Relaxed structures: Ag4In

In Ag4In, every In atom was replaced by Pd, Sn or Bi. Each began in the structure of Ag4In, and the atoms and the lattice relaxed within its symmetry.

Ag4In (Ccce), unstable to distortion according to a learned potential, relaxed in PBEsol (SIESTA):
{"group": "Ccce", "origin": 2, "cell": {"a": 5.689, "b": 14.395, "c": 4.818}, "sites": [["Ag", "16i", 0.1289, 0.0846, 0.0046], ["In", "4b", 0, 0.25, 0.75]]}

Ag4Pd (Ccce), unstable to distortion according to a learned potential, relaxed in PBEsol (SIESTA):
{"group": "Ccce", "origin": 2, "cell": {"a": 5.463, "b": 12.327, "c": 5.367}, "sites": [["Ag", "16i", 0.1675, 0.1022, 0.0629], ["Pd", "4b", 0, 0.25, 0.75]]}

Ag4Sn (Ccce), unstable to distortion according to a learned potential, relaxed in PBEsol (SIESTA):
{"group": "Ccce", "origin": 2, "cell": {"a": 5.682, "b": 14.275, "c": 4.868}, "sites": [["Ag", "16i", 0.1301, 0.0847, 0.0076], ["Sn", "4b", 0, 0.25, 0.75]]}

Ag4Bi (Ccce), unstable to distortion according to a learned potential, relaxed in PBEsol (SIESTA):
{"group": "Ccce", "origin": 2, "cell": {"a": 5.617, "b": 15.126, "c": 4.864}, "sites": [["Ag", "16i", 0.129, 0.0802, 0.004], ["Bi", "4b", 0, 0.25, 0.75]]}

Ag4Pd (Ccce), held on the lattice of Ag4In, relaxed in PBE (VASP):
{"group": "Ccce", "origin": 2, "cell": {"a": 5.799, "b": 14.723, "c": 4.949}, "sites": [["Ag", "16i", 0.1336, 0.0907, 0.0074], ["Pd", "4b", 0, 0.25, 0.75]]}

Ag4Pd (Ccce), held on the lattice of Ag4In, relaxed in PBEsol (SIESTA):
{"group": "Ccce", "origin": 2, "cell": {"a": 5.69, "b": 14.392, "c": 4.82}, "sites": [["Ag", "16i", 0.1319, 0.0889, 0.0068], ["Pd", "4b", 0, 0.25, 0.75]]}
